Relaxed structures: Cd3Zn4S7

One point defect at a time was put into Cd3Zn4S7: Zn vacancy (site 4 of 4); Cd vacancy (site 1 of 3); S interstitial. The perfect cell has 28 atoms. Its lattice was held, and the atoms relaxed.

Cd3Zn4S7 (Cm), relaxed in r2SCAN:
{"group": "Cm", "cell": {"a": 13.054, "b": 3.932, "c": 11.998, "beta": 95.98}, "sites": [["Cd", "2a", 0.005, 0, 0.9832], ["Cd", "2a", 0.0684, 0.5, 0.3001], ["Cd", "2a", 0.287, 0, 0.1416], ["S", "2a", 0.0258, 0, 0.4181], ["S", "2a", 0.1041, 0.5, 0.6797], ["S", "2a", 0.1921, 0, 0.9452], ["S", "2a", 0.2557, 0.5, 0.2658], ["S", "2a", 0.3125, 0, 0.5387], ["S", "2a", 0.3897, 0.5, 0.8004], ["S", "2a", 0.4738, 0, 0.1059], ["Zn", "2a", 0.1399, 0, 0.5814], ["Zn", "2a", 0.2187, 0.5, 0.8441], ["Zn", "2a", 0.3506, 0.5, 0.4417], ["Zn", "2a", 0.4264, 0, 0.704]]}

Cd3Zn4S7 (Cm), relaxed in PBEsol:
{"group": "Cm", "cell": {"a": 12.965, "b": 3.905, "c": 11.894, "beta": 95.97}, "sites": [["Cd", "2a", 0.0049, 0, 0.9837], ["Cd", "2a", 0.0686, 0.5, 0.2996], ["Cd", "2a", 0.287, 0, 0.1416], ["S", "2a", 0.0261, 0, 0.4174], ["S", "2a", 0.1042, 0.5, 0.6795], ["S", "2a", 0.1917, 0, 0.9458], ["S", "2a", 0.2554, 0.5, 0.2653], ["S", "2a", 0.3128, 0, 0.5386], ["S", "2a", 0.3897, 0.5, 0.801], ["S", "2a", 0.4734, 0, 0.1059], ["Zn", "2a", 0.1402, 0, 0.5812], ["Zn", "2a", 0.2185, 0.5, 0.8446], ["Zn", "2a", 0.3508, 0.5, 0.4414], ["Zn", "2a", 0.4266, 0, 0.7044]]}

Cd3Zn4S7 (Cm), relaxed in r2SCAN+D3(BJ)-ATM:
{"group": "Cm", "cell": {"a": 13.001, "b": 3.916, "c": 11.958, "beta": 95.99}, "sites": [["Cd", "2a", 0.0049, 0, 0.9829], ["Cd", "2a", 0.0684, 0.5, 0.3002], ["Cd", "2a", 0.287, 0, 0.1415], ["S", "2a", 0.0257, 0, 0.4184], ["S", "2a", 0.1041, 0.5, 0.6798], ["S", "2a", 0.1923, 0, 0.9452], ["S", "2a", 0.2558, 0.5, 0.2658], ["S", "2a", 0.3124, 0, 0.5387], ["S", "2a", 0.3897, 0.5, 0.8002], ["S", "2a", 0.474, 0, 0.1059], ["Zn", "2a", 0.1399, 0, 0.5816], ["Zn", "2a", 0.2188, 0.5, 0.8441], ["Zn", "2a", 0.3504, 0.5, 0.4418], ["Zn", "2a", 0.4264, 0, 0.7038]]}

A neutral Zn vacancy (site 4 of 4) in Cd3Zn4S7 (Cm), 28-atom cell, relaxed in r2SCAN:
27
Lattice="-6.527 1.9662 0.0174 0 7.865 0 1.2181 -3.9325 -11.9361" pbc="T T T"
Cd 1.131 0.006 -11.758
Cd 1.14 3.921 -11.738
S -1.36 -0.002 -11.272
S -1.361 3.93 -11.275
Zn -1.829 -1.969 -10.048
Zn -1.829 1.963 -10.05
S -4.123 1.965 -9.546
S -4.119 5.897 -9.528
Zn -4.698 -0.003 -8.329
Zn -4.673 3.926 -8.328
S -0.537 -1.966 -8.087
S -0.52 1.976 -8.098
Zn -1.15 0.011 -6.91
Zn -1.141 3.926 -6.859
S -3.416 0.042 -6.412
S -3.43 3.929 -6.386
Zn -4.013 1.973 -5.286
S 0.18 -0.006 -4.976
S 0.235 3.945 -5.011
Cd -0.523 2.019 -3.626
Cd -0.605 5.846 -3.626
S -3.008 1.964 -3.151
S -3.07 5.887 -3.25
Cd -3.56 3.991 -1.712
Cd -3.547 7.79 -1.72
S -6.053 3.924 -1.261
S -6.051 7.868 -1.284

A neutral Zn vacancy (site 4 of 4) in Cd3Zn4S7 (Cm), 28-atom cell, relaxed in PBEsol:
27
Lattice="-6.4826 1.9527 0.0163 0 7.8109 0 1.2081 -3.9054 -11.8329" pbc="T T T"
Cd 1.129 0.006 -11.657
Cd 1.135 3.893 -11.646
S -1.344 0 -11.186
S -1.347 3.901 -11.192
Zn -1.815 -1.956 -9.97
Zn -1.813 1.951 -9.966
S -4.095 1.953 -9.46
S -4.094 5.856 -9.452
Zn -4.668 -0.002 -8.255
Zn -4.644 3.901 -8.247
S -0.538 -1.954 -8.013
S -0.523 1.964 -8.018
Zn -1.155 0.01 -6.843
Zn -1.142 3.9 -6.786
S -3.408 0.015 -6.334
S -3.419 3.93 -6.303
Zn -3.986 1.959 -5.245
S 0.258 3.922 -4.962
S 0.174 -0.007 -4.92
Cd -0.521 2.013 -3.594
Cd -0.613 5.8 -3.589
S -3.07 5.842 -3.269
S -2.983 1.949 -3.12
Cd -3.528 3.974 -1.707
Cd -3.519 7.72 -1.721
S -6 3.899 -1.254
S -6.003 7.811 -1.279

A neutral Zn vacancy (site 4 of 4) in Cd3Zn4S7 (Cm), 28-atom cell, relaxed in r2SCAN+D3(BJ)-ATM:
27
Lattice="-6.5004 1.9581 0.018 0 7.8325 0 1.2143 -3.9162 -11.8965" pbc="T T T"
Cd 1.13 0.007 -11.711
Cd 1.135 3.903 -11.699
S -1.356 -0.001 -11.236
S -1.36 3.911 -11.244
Zn -1.823 -1.963 -10.018
Zn -1.823 1.956 -10.014
S -4.108 1.958 -9.503
S -4.105 5.872 -9.494
Zn -4.679 -0.005 -8.293
Zn -4.655 3.913 -8.287
S -0.537 -1.959 -8.062
S -0.522 1.968 -8.067
Zn -1.15 0.008 -6.885
Zn -1.135 3.912 -6.832
S -3.408 0.023 -6.375
S -3.416 3.929 -6.348
Zn -3.991 1.964 -5.271
S 0.183 -0.005 -4.961
S 0.263 3.932 -5.003
Cd -0.51 2.019 -3.617
Cd -0.605 5.818 -3.621
S -3.069 5.86 -3.267
S -2.989 1.956 -3.141
Cd -3.541 3.98 -1.71
Cd -3.531 7.751 -1.725
S -6.027 3.909 -1.256
S -6.03 7.834 -1.284

A neutral Cd vacancy (site 1 of 3) in Cd3Zn4S7 (Cm), 28-atom cell, relaxed in r2SCAN:
27
Lattice="-6.527 1.9662 0.0174 0 7.865 0 1.2181 -3.9325 -11.9361" pbc="T T T"
Cd 1.15 0.009 -11.818
S -1.341 -0.003 -11.282
S -1.243 3.935 -11.293
Zn -1.848 -2.019 -10.112
Zn -1.788 2.011 -10.121
S -4.092 1.968 -9.576
S -4.127 5.883 -9.646
Zn -4.674 -0.058 -8.488
Zn -4.686 3.977 -8.471
S -0.516 -1.972 -8.126
S -0.518 1.964 -8.109
Zn -1.111 -0.01 -6.946
Zn -1.109 3.935 -6.932
S -3.432 -0.007 -6.446
S -3.432 3.937 -6.435
Zn -4.052 1.961 -5.267
Zn -4.039 5.901 -5.248
S 0.152 -0.008 -4.972
S 0.158 3.945 -4.95
Cd -0.494 1.963 -3.494
Cd -0.5 5.905 -3.46
S -3.021 1.963 -3.168
S -3.039 5.912 -3.13
Cd -3.68 3.915 -1.657
Cd -3.616 7.891 -1.593
S -6.121 3.794 -1.159
S -6.088 8.028 -1.139

A neutral Cd vacancy (site 1 of 3) in Cd3Zn4S7 (Cm), 28-atom cell, relaxed in PBEsol:
27
Lattice="-6.4826 1.9527 0.0163 0 7.8109 0 1.2081 -3.9054 -11.8329" pbc="T T T"
Cd 1.149 0.008 -11.739
S -1.321 -0.005 -11.196
S -1.198 3.909 -11.214
Zn -1.832 -2.01 -10.033
Zn -1.772 2.002 -10.047
S -4.106 5.84 -9.603
S -4.062 1.954 -9.511
Zn -4.64 -0.064 -8.428
Zn -4.653 3.952 -8.409
S -0.511 -1.96 -8.059
S -0.513 1.952 -8.041
Zn -1.107 -0.01 -6.885
Zn -1.104 3.908 -6.866
S -3.415 -0.008 -6.394
S -3.415 3.911 -6.381
Zn -4.03 1.947 -5.218
Zn -4.018 5.862 -5.198
S 0.143 -0.007 -4.916
S 0.149 3.922 -4.887
Cd -0.49 1.95 -3.446
Cd -0.503 5.869 -3.411
S -2.998 1.948 -3.132
S -3.023 5.873 -3.09
Cd -3.664 3.887 -1.642
Cd -3.604 7.837 -1.572
S -6.083 3.735 -1.128
S -6.053 8.002 -1.11

A neutral Cd vacancy (site 1 of 3) in Cd3Zn4S7 (Cm), 28-atom cell, relaxed in r2SCAN+D3(BJ)-ATM:
27
Lattice="-6.5004 1.9581 0.018 0 7.8325 0 1.2143 -3.9162 -11.8965" pbc="T T T"
Cd 1.152 0.008 -11.782
S -1.207 3.919 -11.26
S -1.333 -0.003 -11.247
Zn -1.838 -2.013 -10.083
Zn -1.772 2.006 -10.09
S -4.117 5.856 -9.642
S -4.068 1.96 -9.547
Zn -4.652 -0.063 -8.47
Zn -4.665 3.964 -8.448
S -0.512 -1.965 -8.102
S -0.512 1.957 -8.081
Zn -1.107 -0.012 -6.924
Zn -1.104 3.92 -6.906
S -3.42 -0.009 -6.431
S -3.419 3.923 -6.417
Zn -4.037 1.951 -5.256
Zn -4.024 5.878 -5.23
S 0.149 -0.01 -4.955
S 0.155 3.932 -4.926
Cd -0.49 1.954 -3.474
Cd -0.499 5.884 -3.434
S -3.012 1.954 -3.161
S -3.033 5.888 -3.114
Cd -3.674 3.895 -1.649
Cd -3.602 7.862 -1.579
S -6.108 3.756 -1.138
S -6.068 8.016 -1.115

A neutral S interstitial in Cd3Zn4S7 (Cm), 28-atom cell, relaxed in r2SCAN:
29
Lattice="-6.527 1.9662 0.0174 0 7.865 0 1.2181 -3.9325 -11.9361" pbc="T T T"
Cd -4.827 -1.957 -11.845
Cd 1.121 0.117 -11.77
S -1.366 -0.023 -11.201
S -2.078 3.93 -10.853
Zn -1.855 -1.856 -9.878
Zn -2.013 1.811 -9.856
S -4.305 1.831 -9.5
S -4.197 5.905 -9.443
Zn -4.795 3.853 -8.447
Zn -4.844 -0.047 -8.282
S -0.578 1.892 -8.053
S -0.608 -1.983 -7.956
Zn -1.157 3.857 -6.919
Zn -1.155 -0.013 -6.82
S -3.456 3.849 -6.547
S -3.459 -0.016 -6.394
Zn -4.037 5.792 -5.416
Zn -4.045 1.982 -5.291
S 0.215 3.855 -5.05
S 0.192 -0.007 -4.942
Cd -0.397 5.819 -3.621
Cd -0.462 1.96 -3.547
S -2.887 5.689 -3.435
S -2.955 2.104 -3.251
Cd -3.417 7.784 -2.242
Cd -3.477 4.03 -1.645
S -5.766 7.786 -1.394
S -5.948 4.053 -1.263
S -1.916 7.203 -0.301

A neutral S interstitial in Cd3Zn4S7 (Cm), 28-atom cell, relaxed in PBEsol:
29
Lattice="-6.4826 1.9527 0.0163 0 7.8109 0 1.2081 -3.9054 -11.8329" pbc="T T T"
Cd -4.825 -1.915 -11.742
Cd 1.118 0.133 -11.672
S -1.343 -0.011 -11.109
S -2.098 3.903 -10.777
Zn -1.827 -1.846 -9.811
Zn -1.991 1.806 -9.771
S -4.271 1.812 -9.426
S -4.154 5.859 -9.373
Zn -4.758 3.822 -8.388
Zn -4.806 -0.056 -8.213
S -0.566 1.88 -7.979
S -0.599 -1.975 -7.89
Zn -1.152 3.83 -6.855
Zn -1.146 -0.017 -6.764
S -3.437 3.82 -6.492
S -3.434 -0.019 -6.336
Zn -4.014 5.749 -5.367
Zn -4.023 1.965 -5.243
S 0.209 3.836 -4.994
S 0.185 -0.01 -4.89
Cd -0.396 5.782 -3.57
Cd -0.468 1.947 -3.52
S -2.868 5.637 -3.398
S -2.938 2.092 -3.215
Cd -3.388 7.727 -2.229
Cd -3.463 3.996 -1.62
S -5.718 7.756 -1.369
S -5.915 4.041 -1.256
S -1.905 7.112 -0.306

A neutral S interstitial in Cd3Zn4S7 (Cm), 28-atom cell, relaxed in r2SCAN+D3(BJ)-ATM:
29
Lattice="-6.5004 1.9581 0.018 0 7.8325 0 1.2143 -3.9162 -11.8965" pbc="T T T"
Cd -4.796 -1.938 -11.803
Cd 1.11 0.133 -11.73
S -1.364 -0.026 -11.162
S -2.074 3.913 -10.824
Zn -1.844 -1.854 -9.843
Zn -2.01 1.802 -9.825
S -4.293 1.819 -9.469
S -4.179 5.879 -9.407
Zn -4.777 3.834 -8.422
Zn -4.825 -0.05 -8.249
S -0.576 1.883 -8.03
S -0.606 -1.977 -7.926
Zn -1.153 3.838 -6.896
Zn -1.151 -0.012 -6.799
S -3.442 3.83 -6.528
S -3.444 -0.015 -6.37
Zn -4.018 5.765 -5.402
Zn -4.029 1.974 -5.271
S 0.216 3.837 -5.036
S 0.19 -0.006 -4.926
Cd -0.389 5.793 -3.608
Cd -0.462 1.953 -3.534
S -2.872 5.66 -3.428
S -2.946 2.101 -3.236
Cd -3.39 7.75 -2.236
Cd -3.466 4.02 -1.634
S -5.733 7.761 -1.39
S -5.931 4.048 -1.256
S -1.898 7.16 -0.297
